Relaxed structures: ErMn2Si2

Films of ErMn2Si2 with (100) faces were cut to different thicknesses. Each has the bulk's composition, and bare surfaces. The in-plane lattice was held at the bulk's, and all atoms relaxed.

The (100) surface of ErMn2Si2 (I4/mmm), 3.8 Å film, spin-polarized, relaxed in PBEsol:
10
Lattice="10.2009 0 0 0 3.8327 0 0 0 14.9164" pbc="T T F"
Si 1.234 1.916 6.269
Si 8.967 1.916 6.269
Mn 2.532 0 6.617
Mn 7.669 0 6.617
Er 5.1 1.916 6.819
Er 0 0 8.098
Mn 2.568 1.916 8.299
Mn 7.633 1.916 8.299
Si 3.867 0 8.647
Si 6.334 0 8.647

The (100) surface of ErMn2Si2 (I4/mmm), 7.7 Å film, spin-polarized, relaxed in PBEsol:
20
Lattice="10.2009 0 0 0 3.8327 0 0 0 18.7491" pbc="T T F"
Si 1.231 1.916 6.428
Si 8.97 1.916 6.428
Mn 2.536 0 6.632
Mn 7.665 0 6.632
Er 5.1 1.916 6.581
Er 0 0 8.312
Mn 2.577 1.916 8.404
Mn 7.623 1.916 8.404
Si 3.912 0 8.516
Si 6.289 0 8.516
Si 1.189 1.916 10.233
Si 9.012 1.916 10.233
Mn 2.523 0 10.345
Mn 7.678 0 10.345
Er 5.1 1.916 10.437
Mn 2.565 1.916 12.117
Mn 7.636 1.916 12.117
Er 0 0 12.168
Si 3.869 0 12.321
Si 6.332 0 12.321
